Computed properties of Ca2PCl (R-3m)

Ca2PCl was derived from Ca2PI (R-3m) by replacing I by Cl.

PBEsol: plane-wave DFT (VASP), gave the structure
HSE06@PBE: hybrid DFT (GPAW), at the PBEsol geometry
PET-OMat-S: machine-learned potential, relaxed for itself

Computing times, on virtual CPUs of a shared Intel Xeon server
Method | k-points | One run
PBEsol (VASP) | 8×8×8 | not given
SCAN (GPAW) | 8×8×8 | 9.1 min on 2 CPUs
HSE06@PBE (GPAW) | 5×5×5 | 7.3 min on 2 CPUs
PET-OMat-S | n/a | under 1 s on 1 CPU
One run is the wall time to compute the 4-atom cell from scratch, at fixed geometry with those k-points, plus any analysis of its bands, orbitals and charges, which differs between methods.

The formation energy's elemental references include orthorhombic P. For the thermal conductivity, force constants were fitted to randomly displaced supercells, with k-meshes of their own, for the phonons' Boltzmann equation with three-phonon, four-phonon and isotope scattering. The crystal is perfect, ordered and at its 0 K volume, and conduction by electrons is left out. With PBEsol, half of 51 measured crystals came within a fifth and nine in ten within a factor of 1.7, not counting the softest and most anharmonic, for which no value is given. Heat that tunnels between modes is added, by Wigner's formula. For soft crystals, as here, the conductivity has typically come out a fifth too low. A learned potential lacks long-range dipole forces, and is typically 10 to 25% from DFT.

The crystal is trigonal (R-3m). Its primitive cell in extended XYZ format, in Å:
4
Lattice="-2.0675 3.5809 0 2.0675 3.5809 0 -2.0675 -1.1936 -6.6553" pbc="T T T"
P -2.067 1.194 -3.328
Ca -2.067 3.581 -4.768
Ca 0 2.387 -1.887
Cl 0 0 0

Property | Method and value
Band gap (eV) | PBEsol gives 1.33, HSE06@PBE gives 2.32
Formation energy (eV/atom) | PBEsol gives −1.702, PET-OMat-S gives −1.745
Volume per atom (Å³) | PBEsol gives 24.64, PET-OMat-S gives 25.85
Mean lattice thermal conductivity at 300 K (W/(m K)) | PBEsol gives 2.41, PET-OMat-S gives 2.15

In PBEsol the gap is indirect; the valence edge is mainly P p and Ca d; the conduction edge is mainly Ca d.

At 0 K, PBEsol finds no imaginary vibration at the zone centre.